Relaxed structures: Cs2AgBiBr6

Hydrostatic pressure was applied to Cs2AgBiBr6. The atoms and the lattice relaxed at each pressure.

Cs2AgBiBr6 (Fm-3m), relaxed in r2SCAN+D3(BJ) (VASP):
{"group": "Fm-3m", "cell": {"a": 11.265}, "sites": [["Ag", "4b", 0, 0, 0.5], ["Bi", "4a", 0, 0, 0], ["Br", "24e", 0, 0, 0.2525], ["Cs", "8c", 0.25, 0.25, 0.25]]}

Cs2AgBiBr6 (Fm-3m), at 1.5 GPa, relaxed in PBEsol (VASP):
{"group": "Fm-3m", "cell": {"a": 11.007}, "sites": [["Ag", "4b", 0, 0, 0.5], ["Bi", "4a", 0, 0, 0], ["Br", "24e", 0, 0, 0.255], ["Cs", "8c", 0.25, 0.25, 0.25]]}

Cs2AgBiBr6 (Fm-3m), at 1.5 GPa, relaxed in LDA (GPAW):
{"group": "Fm-3m", "cell": {"a": 10.854}, "sites": [["Ag", "4b", 0, 0, 0.5], ["Bi", "4a", 0, 0, 0], ["Br", "24e", 0, 0, 0.2559], ["Cs", "8c", 0.25, 0.25, 0.25]]}

Cs2AgBiBr6 (Fm-3m), at 1.5 GPa, relaxed in r2SCAN+D3(BJ) (VASP):
{"group": "Fm-3m", "cell": {"a": 11.083}, "sites": [["Ag", "4b", 0, 0, 0.5], ["Bi", "4a", 0, 0, 0], ["Br", "24e", 0, 0, 0.2537], ["Cs", "8c", 0.25, 0.25, 0.25]]}

Cs2AgBiBr6 (Fm-3m), at 3 GPa, relaxed in PBEsol (VASP):
{"group": "Fm-3m", "cell": {"a": 10.865}, "sites": [["Ag", "4b", 0, 0, 0.5], ["Bi", "4a", 0, 0, 0], ["Br", "24e", 0, 0, 0.2557], ["Cs", "8c", 0.25, 0.25, 0.25]]}

Cs2AgBiBr6 (Fm-3m), at 3 GPa, relaxed in LDA (GPAW):
{"group": "Fm-3m", "cell": {"a": 10.732}, "sites": [["Ag", "4b", 0, 0, 0.5], ["Bi", "4a", 0, 0, 0], ["Br", "24e", 0, 0, 0.2563], ["Cs", "8c", 0.25, 0.25, 0.25]]}

Cs2AgBiBr6 (Fm-3m), at 3 GPa, relaxed in r2SCAN+D3(BJ) (VASP):
{"group": "Fm-3m", "cell": {"a": 10.94}, "sites": [["Ag", "4b", 0, 0, 0.5], ["Bi", "4a", 0, 0, 0], ["Br", "24e", 0, 0, 0.2545], ["Cs", "8c", 0.25, 0.25, 0.25]]}

Cs2AgBiBr6 (Fm-3m), at 4.5 GPa, relaxed in PBEsol (VASP):
{"group": "Fm-3m", "cell": {"a": 10.747}, "sites": [["Ag", "4b", 0, 0, 0.5], ["Bi", "4a", 0, 0, 0], ["Br", "24e", 0, 0, 0.2561], ["Cs", "8c", 0.25, 0.25, 0.25]]}

Cs2AgBiBr6 (Fm-3m), at 4.5 GPa, relaxed in LDA (GPAW):
{"group": "Fm-3m", "cell": {"a": 10.628}, "sites": [["Ag", "4b", 0, 0, 0.5], ["Bi", "4a", 0, 0, 0], ["Br", "24e", 0, 0, 0.2566], ["Cs", "8c", 0.25, 0.25, 0.25]]}

Cs2AgBiBr6 (Fm-3m), at 4.5 GPa, relaxed in r2SCAN+D3(BJ) (VASP):
{"group": "Fm-3m", "cell": {"a": 10.82}, "sites": [["Ag", "4b", 0, 0, 0.5], ["Bi", "4a", 0, 0, 0], ["Br", "24e", 0, 0, 0.255], ["Cs", "8c", 0.25, 0.25, 0.25]]}
